Relaxed structures: Si4GeSn3

One point defect at a time was put into Si4GeSn3: Si vacancy (next to 1 Ge, 2 Si and 1 Sn); Sn vacancy (next to 2 Si and 2 Sn). The perfect cell has 32 atoms. Its lattice was held, and the atoms relaxed.

Si4GeSn3 (Cmm2), relaxed in PBEsol:
{"group": "Cmm2", "cell": {"a": 8.214, "b": 8.332, "c": 5.913}, "sites": [["Ge", "2a", 0, 0, 0.0232], ["Si", "4c", 0.25, 0.25, 0.4772], ["Si", "4e", 0, 0.2401, 0.2623], ["Sn", "2b", 0, 0.5, 0.028], ["Sn", "4d", 0.2437, 0, 0.7349]]}

Si4GeSn3 (Cmm2), relaxed in r2SCAN+SOC:
{"group": "Cmm2", "cell": {"a": 8.246, "b": 8.347, "c": 5.93}, "sites": [["Ge", "2a", 0, 0, 0.0233], ["Si", "4c", 0.25, 0.25, 0.4776], ["Si", "4e", 0, 0.2406, 0.262], ["Sn", "2b", 0, 0.5, 0.0261], ["Sn", "4d", 0.2433, 0, 0.7356]]}

A neutral Si vacancy (next to 1 Ge, 2 Si and 1 Sn) in Si4GeSn3 (Cmm2), 32-atom cell, relaxed in r2SCAN:
31
Lattice="0 8.2471 -5.9316 0 8.2471 5.9316 8.3486 0 5.9316" pbc="T T T"
Sn 0.044 6.252 -4.299
Sn 0.044 10.242 -4.299
Si 6.192 8.247 -1.431
Sn 2.492 8.247 -1.313
Sn 0.072 4.132 -0.129
Ge 4.254 4.379 -0.111
Ge 4.254 12.115 -0.111
Sn 0.072 12.362 -0.129
Ge 0.074 8.247 -0.034
Sn 4.238 6.678 1.493
Sn 4.238 9.816 1.493
Sn 4.271 2.283 1.561
Sn 4.271 14.211 1.561
Sn 0.066 6.248 1.658
Sn 0.066 10.246 1.658
Si 2.202 2.186 3.088
Si 6.285 6.228 3.147
Si 2.19 6.263 3.144
Si 2.19 10.231 3.144
Si 6.285 10.266 3.147
Si 2.202 14.308 3.088
Si 6.297 2.041 3.165
Si 6.297 14.453 3.165
Si 6.232 4.101 4.393
Si 2.266 4.168 4.39
Si 2.266 12.326 4.39
Si 6.232 12.393 4.393
Si 2.018 8.247 4.472
Si 6.409 8.247 4.47
Sn 4.213 8.247 5.874
Ge 8.295 8.247 11.763

A neutral Si vacancy (next to 1 Ge, 2 Si and 1 Sn) in Si4GeSn3 (Cmm2), 32-atom cell, relaxed in PBEsol:
31
Lattice="0 8.2139 -5.9127 0 8.2139 5.9127 8.3321 0 5.9127" pbc="T T T"
Sn 0.05 6.24 -4.272
Sn 0.05 10.188 -4.272
Si 6.084 8.214 -1.353
Sn 2.575 8.214 -1.25
Sn 0.073 4.118 -0.13
Ge 4.247 4.359 -0.117
Ge 0.094 8.214 -0.073
Ge 4.247 12.069 -0.117
Sn 0.073 12.309 -0.13
Sn 4.236 6.665 1.441
Sn 4.236 9.763 1.441
Sn 4.265 2.278 1.565
Sn 4.265 14.15 1.565
Sn 0.058 6.239 1.665
Sn 0.058 10.188 1.665
Si 2.204 2.159 3.097
Si 2.203 6.24 3.116
Si 6.258 6.201 3.125
Si 2.203 10.187 3.116
Si 6.258 10.227 3.125
Si 2.204 14.268 3.097
Si 6.276 2.013 3.177
Si 6.276 14.415 3.177
Si 6.221 4.087 4.371
Si 2.265 4.157 4.37
Si 2.011 8.214 4.449
Si 6.388 8.214 4.446
Si 2.265 12.271 4.37
Si 6.221 12.341 4.371
Sn 4.199 8.214 5.853
Ge 8.257 8.214 11.702

A neutral Si vacancy (next to 1 Ge, 2 Si and 1 Sn) in Si4GeSn3 (Cmm2), 32-atom cell, relaxed in r2SCAN+SOC:
31
Lattice="0 8.2456 -5.9298 0 8.2456 5.9298 8.3467 0 5.9298" pbc="T T T"
Sn 0.043 6.25 -4.299
Sn 0.043 10.241 -4.299
Si 6.183 8.246 -1.435
Sn 2.497 8.246 -1.316
Sn 0.073 4.131 -0.13
Ge 4.253 4.381 -0.11
Ge 4.253 12.11 -0.11
Sn 0.073 12.36 -0.13
Ge 0.08 8.246 -0.032
Sn 4.236 6.676 1.499
Sn 4.236 9.815 1.499
Sn 4.269 2.283 1.558
Sn 4.269 14.208 1.558
Sn 0.066 6.245 1.657
Sn 0.066 10.246 1.657
Si 2.201 2.184 3.085
Si 6.285 6.226 3.148
Si 2.188 6.261 3.145
Si 2.188 10.23 3.145
Si 6.285 10.265 3.148
Si 2.201 14.307 3.085
Si 6.295 2.041 3.162
Si 6.295 14.45 3.162
Si 6.231 4.1 4.392
Si 2.266 4.166 4.389
Si 2.266 12.325 4.389
Si 6.231 12.391 4.392
Si 2.016 8.246 4.473
Si 6.413 8.246 4.47
Sn 4.213 8.246 5.871
Ge 8.288 8.246 11.759

A neutral Sn vacancy (next to 2 Si and 2 Sn) in Si4GeSn3 (Cmm2), 32-atom cell, relaxed in r2SCAN:
{"group": "Fmm2", "cell": {"a": 16.494, "b": 16.697, "c": 11.863}, "sites": [["Ge", "8c", 0, 0.2473, 0.238], ["Ge", "8d", 0.2362, 0, 0.2385], ["Si", "8c", 0, 0.1228, 0.1287], ["Si", "8c", 0, 0.1303, 0.621], ["Si", "16e", 0.122, 0.1221, 0.5094], ["Si", "16e", 0.1232, 0.1236, 0.0144], ["Si", "16e", 0.2494, 0.1189, 0.1167], ["Sn", "4a", 0, 0, 0.7402], ["Sn", "8b", 0.25, 0.25, 0.2358], ["Sn", "8d", 0.095, 0, 0.3682], ["Sn", "8d", 0.1354, 0, 0.8819], ["Sn", "16e", 0.1206, 0.2497, 0.3844]]}

A neutral Sn vacancy (next to 2 Si and 2 Sn) in Si4GeSn3 (Cmm2), 32-atom cell, relaxed in PBEsol:
{"group": "Fmm2", "cell": {"a": 16.428, "b": 16.664, "c": 11.825}, "sites": [["Ge", "8c", 0, 0.2466, 0.236], ["Ge", "8d", 0.2368, 0, 0.238], ["Si", "8c", 0, 0.1174, 0.1354], ["Si", "8c", 0, 0.1301, 0.6197], ["Si", "16e", 0.122, 0.121, 0.5077], ["Si", "16e", 0.1221, 0.1231, 0.0165], ["Si", "16e", 0.2498, 0.1188, 0.1158], ["Sn", "4a", 0, 0, 0.7399], ["Sn", "8b", 0.25, 0.25, 0.2357], ["Sn", "8d", 0.0937, 0, 0.3628], ["Sn", "8d", 0.1356, 0, 0.8829], ["Sn", "16e", 0.1199, 0.2497, 0.8857]]}

A neutral Sn vacancy (next to 2 Si and 2 Sn) in Si4GeSn3 (Cmm2), 32-atom cell, relaxed in r2SCAN+SOC:
{"group": "Fmm2", "cell": {"a": 16.491, "b": 16.693, "c": 11.86}, "sites": [["Ge", "8c", 0, 0.2471, 0.238], ["Ge", "8d", 0.2361, 0, 0.2386], ["Si", "8c", 0, 0.1226, 0.1284], ["Si", "8c", 0, 0.1304, 0.6211], ["Si", "16e", 0.122, 0.1222, 0.5096], ["Si", "16e", 0.1232, 0.1236, 0.0142], ["Si", "16e", 0.2493, 0.1189, 0.1167], ["Sn", "4a", 0, 0, 0.7402], ["Sn", "8b", 0.25, 0.25, 0.2358], ["Sn", "8d", 0.095, 0, 0.3687], ["Sn", "8d", 0.1355, 0, 0.8818], ["Sn", "16e", 0.1207, 0.2496, 0.3843]]}
